Crystal record: LaAgSSe (R-3m)

This crystal was modelled from YAgSSe (R-3m) by replacing Y by La.

How was it computed?
We optimised the atoms and lattice with plane-wave r2SCAN, keeping the symmetry. For comparison we relaxed it with the hybrid HSE06 and PBEsol.

Computing times, on virtual CPUs of a shared Intel Xeon server
Method | k-points | One run
r2SCAN | 9×9×9 | 2.6 min on 1 CPU
PBEsol | 9×9×9 | 93 s on 1 CPU
HSE06 | 9×9×9 | 70 s on 16 CPUs
One run is the wall time to compute the 8-atom cell from scratch, at fixed geometry with those k-points, plus any analysis of its bands, orbitals and charges, which differs between methods.

The formation energy's elemental references include the S8 molecule.

Where are the atoms?
data_LaAgSSe
_symmetry_space_group_name_H-M 'R-3m'
_symmetry_Int_Tables_number 166
_cell_length_a 4.597
_cell_length_b 4.597
_cell_length_c 33.601
_cell_angle_alpha 90
_cell_angle_beta 90
_cell_angle_gamma 120
loop_
_atom_site_label
_atom_site_fract_x
_atom_site_fract_y
_atom_site_fract_z
S1 0 0 0.3024
Se1 0 0 0.1124
La1 0 0 0.3904
Ag1 0 0 0.1936

La has 4 S at 2.80 to 2.96 and 3 Se at 3.24 Å; Ag has 4 Se at 2.73 to 2.81 Å.

What is known of its stability?
At 0 K, r2SCAN finds no imaginary vibration at the zone centre, though PBEsol finds it unstable against strain.

What does the calculation predict?
Band gap (eV): r2SCAN gives 2.06, HSE06 gives 2.54, PBEsol gives 1.58
Formation energy (eV/atom): r2SCAN gives −1.581, HSE06 gives −1.561, PBEsol gives −1.355
Volume per atom (Å³): r2SCAN gives 25.62, HSE06 gives 25.61, PBEsol gives 24.33
Harmonic-mean electron mass (m_e): r2SCAN gives 0.472, HSE06 gives 0.433
Harmonic-mean hole mass (m_e): r2SCAN gives 1.07, HSE06 gives 0.92
Highest TO phonon at Γ (cm⁻¹): r2SCAN gives 267, PBEsol gives 272

In r2SCAN the gap is nearly direct; the valence edge is mainly Se p and S p.